Crystal record: Mn3FeCo4 (P4/mmm)

The starting structure is a calculated one from the Alexandria database (agm006003244).

Method
We optimised the atoms and lattice with plane-wave PBEsol in VASP, keeping the symmetry. We then ran the hybrid HSE06 (our DFT code) on the result.

Computing times, on virtual CPUs of a shared AMD EPYC server
Method | k-points | One run
PBEsol (VASP) | 12×12×3 | not given
TASK (VASP) | 12×12×3 | not given
r2SCAN (our DFT code) | 12×12×3 | 52 s on 1 CPU
HSE06 (our DFT code) | 10×10×3 | 50 s on 8 CPUs
PBEsol+DMFT (w2dynamics) | 14×14×4 | not given
One run is the wall time to compute the 8-atom cell from scratch, at fixed geometry with those k-points, plus any analysis of its bands, orbitals and charges, which differs between methods. DMFT's k-points and times are for primitive cells, which can have fewer atoms, and one run covers its bands and all the iterations of its loop.

The formation energy's elemental references include antiferromagnetic fcc Mn. The anisotropy is the energy with the spins across an axis, as a mean over such directions, less that with them along it. Here that axis is the crystal's main axis of symmetry. It is the spin-orbit part alone, with no dipolar or shape energy, for a perfectly ordered crystal at 0 K, from the magnetic force theorem on a finer k-mesh than the one listed (in the first method, 23×23×6). In tests on 17 metals, PBEsol gave the measured sign for 16, but came within a factor of two for only 10. HSE06 tends to make a metal's bands too wide and its moments too large, so a GGA is often nearer to measurement. Bulk Mn3FeCo4 was computed with parallel spins. At its relaxed geometry under PBEsol, one antiparallel start ends about 40 meV per magnetic atom higher, and no other order was tried.

Properties
Property | PBEsol | HSE06
Formation energy (eV/atom) | 0.007 | n/a
Spin moment per atom (μB) | 2.10 | 2.43
Volume per atom (Å³) | 11.09 | n/a
Magnetocrystalline anisotropy (positive for an easy axis), in meV/atom | −0.003 | n/a

It has no band gap in PBEsol, and the states at the Fermi level are mainly Mn d and Co d. It has none in HSE06 either. r2SCAN in our DFT code disagrees on the formation energy, giving −0.182 eV/atom. Dynamical mean-field theory (PBEsol+DMFT in w2dynamics; U = 7.3 eV and J = 0.88 eV on Co d; U = 6.6 eV and J = 0.82 eV on Fe d; U = 6 eV and J = 0.76 eV on Mn d) describes the paramagnet at 600 K. Such results depend on U and J. The paramagnet is a bad metal, in which d electrons of Mn and Fe scatter too strongly to form quasiparticles, so it has no mass enhancement. It has unscreened d moments of up to 3.2 μB.

Stability
At 0 K, PBEsol in our DFT code finds no imaginary vibration at the zone centre.

Structure
{"space_group": "P4/mmm (No. 123)", "abc_angstrom": [2.808, 2.808, 11.254], "angles": [90, 90, 90], "sites": [["Mn", "1a", 0, 0, 0], ["Mn", "2g", 0, 0, 0.2495], ["Fe", "1b", 0, 0, 0.5], ["Co", "2h", 0.5, 0.5, 0.1246], ["Co", "2h", 0.5, 0.5, 0.3773]]}